Relaxed structures: Ta

Biaxial strain was applied to pure Ta in the (111) plane. Positive strain is tensile. The atoms and the rest of the lattice relaxed, so that the only stress is the imposed one.

Ta (Im-3m), relaxed in optB86b-vdW (VASP):
{"group": "Im-3m", "cell": {"a": 3.3}, "sites": [["Ta", "2a", 0, 0, 0]]}

Ta (Im-3m), -0.5% biaxial strain in the (111) plane, relaxed in optB86b-vdW (VASP):
{"group": "R-3m", "cell": {"a": 4.644, "c": 2.873}, "sites": [["Ta", "3a", 0, 0, 0]]}

Ta (Im-3m), -0.5% biaxial strain in the (111) plane, relaxed in MS-B86bl (VASP):
{"group": "R-3m", "cell": {"a": 4.628, "c": 2.864}, "sites": [["Ta", "3a", 0, 0, 0]]}

Ta (Im-3m), -0.5% biaxial strain in the (111) plane, relaxed in r2SCAN+SOC (our DFT code):
{"group": "R-3m", "cell": {"a": 4.651, "c": 2.877}, "sites": [["Ta", "3a", 0, 0, 0]]}

Ta (Im-3m), -1% biaxial strain in the (111) plane, relaxed in r2SCAN (our DFT code):
{"group": "R-3m", "cell": {"a": 4.63, "c": 2.894}, "sites": [["Ta", "3a", 0, 0, 0]]}

Ta (Im-3m), -1% biaxial strain in the (111) plane, relaxed in PBEsol (our DFT code):
{"group": "R-3m", "cell": {"a": 4.595, "c": 2.873}, "sites": [["Ta", "3a", 0, 0, 0]]}

Ta (Im-3m), -1% biaxial strain in the (111) plane, relaxed in optB86b-vdW (VASP):
{"group": "R-3m", "cell": {"a": 4.62, "c": 2.889}, "sites": [["Ta", "3a", 0, 0, 0]]}

Ta (Im-3m), -1% biaxial strain in the (111) plane, relaxed in MS-B86bl (VASP):
{"group": "R-3m", "cell": {"a": 4.605, "c": 2.879}, "sites": [["Ta", "3a", 0, 0, 0]]}

Ta (Im-3m), -1% biaxial strain in the (111) plane, relaxed in r2SCAN+SOC (our DFT code):
{"group": "R-3m", "cell": {"a": 4.628, "c": 2.891}, "sites": [["Ta", "3a", 0, 0, 0]]}

Ta (Im-3m), -1% biaxial strain in the (111) plane, relaxed in HSE06 (our DFT code):
{"group": "R-3m", "cell": {"a": 4.633, "c": 2.894}, "sites": [["Ta", "3a", 0, 0, 0]]}

Ta (Im-3m), -1% biaxial strain in the (111) plane, relaxed in LDA (SIESTA):
{"group": "R-3m", "cell": {"a": 4.547, "c": 2.845}, "sites": [["Ta", "3a", 0, 0, 0]]}

Ta (Im-3m), -1.5% biaxial strain in the (111) plane, relaxed in r2SCAN (our DFT code):
{"group": "R-3m", "cell": {"a": 4.607, "c": 2.909}, "sites": [["Ta", "3a", 0, 0, 0]]}

Ta (Im-3m), -1.5% biaxial strain in the (111) plane, relaxed in PBEsol (our DFT code):
{"group": "R-3m", "cell": {"a": 4.572, "c": 2.888}, "sites": [["Ta", "3a", 0, 0, 0]]}

Ta (Im-3m), -1.5% biaxial strain in the (111) plane, relaxed in optB86b-vdW (VASP):
{"group": "R-3m", "cell": {"a": 4.597, "c": 2.904}, "sites": [["Ta", "3a", 0, 0, 0]]}

Ta (Im-3m), -1.5% biaxial strain in the (111) plane, relaxed in MS-B86bl (VASP):
{"group": "R-3m", "cell": {"a": 4.582, "c": 2.894}, "sites": [["Ta", "3a", 0, 0, 0]]}

Ta (Im-3m), -1.5% biaxial strain in the (111) plane, relaxed in r2SCAN+SOC (our DFT code):
{"group": "R-3m", "cell": {"a": 4.605, "c": 2.905}, "sites": [["Ta", "3a", 0, 0, 0]]}

Ta (Im-3m), -1.5% biaxial strain in the (111) plane, relaxed in HSE06 (our DFT code):
{"group": "R-3m", "cell": {"a": 4.61, "c": 2.908}, "sites": [["Ta", "3a", 0, 0, 0]]}

Ta (Im-3m), -1.5% biaxial strain in the (111) plane, relaxed in LDA (SIESTA):
{"group": "R-3m", "cell": {"a": 4.524, "c": 2.863}, "sites": [["Ta", "3a", 0, 0, 0]]}

Ta (Im-3m), -1.5% biaxial strain in the (111) plane, other dimensions held, relaxed in r2SCAN (our DFT code):
{"group": "R-3m", "cell": {"a": 4.607, "c": 2.864}, "sites": [["Ta", "3a", 0, 0, 0]]}

Ta (Im-3m), -1.5% biaxial strain in the (111) plane, other dimensions held, relaxed in PBEsol (our DFT code):
{"group": "R-3m", "cell": {"a": 4.572, "c": 2.842}, "sites": [["Ta", "3a", 0, 0, 0]]}

Ta (Im-3m), -1.5% biaxial strain in the (111) plane, other dimensions held, relaxed in optB86b-vdW (VASP):
{"group": "R-3m", "cell": {"a": 4.597, "c": 2.858}, "sites": [["Ta", "3a", 0, 0, 0]]}

Ta (Im-3m), -1.5% biaxial strain in the (111) plane, other dimensions held, relaxed in MS-B86bl (VASP):
{"group": "R-3m", "cell": {"a": 4.582, "c": 2.848}, "sites": [["Ta", "3a", 0, 0, 0]]}

Ta (Im-3m), -1.5% biaxial strain in the (111) plane, other dimensions held, relaxed in r2SCAN+SOC (our DFT code):
{"group": "R-3m", "cell": {"a": 4.605, "c": 2.863}, "sites": [["Ta", "3a", 0, 0, 0]]}

Ta (Im-3m), -1.5% biaxial strain in the (111) plane, other dimensions held, relaxed in HSE06 (our DFT code):
{"group": "R-3m", "cell": {"a": 4.61, "c": 2.866}, "sites": [["Ta", "3a", 0, 0, 0]]}

Ta (Im-3m), -1.5% biaxial strain in the (111) plane, other dimensions held, relaxed in LDA (SIESTA):
{"group": "R-3m", "cell": {"a": 4.524, "c": 2.813}, "sites": [["Ta", "3a", 0, 0, 0]]}
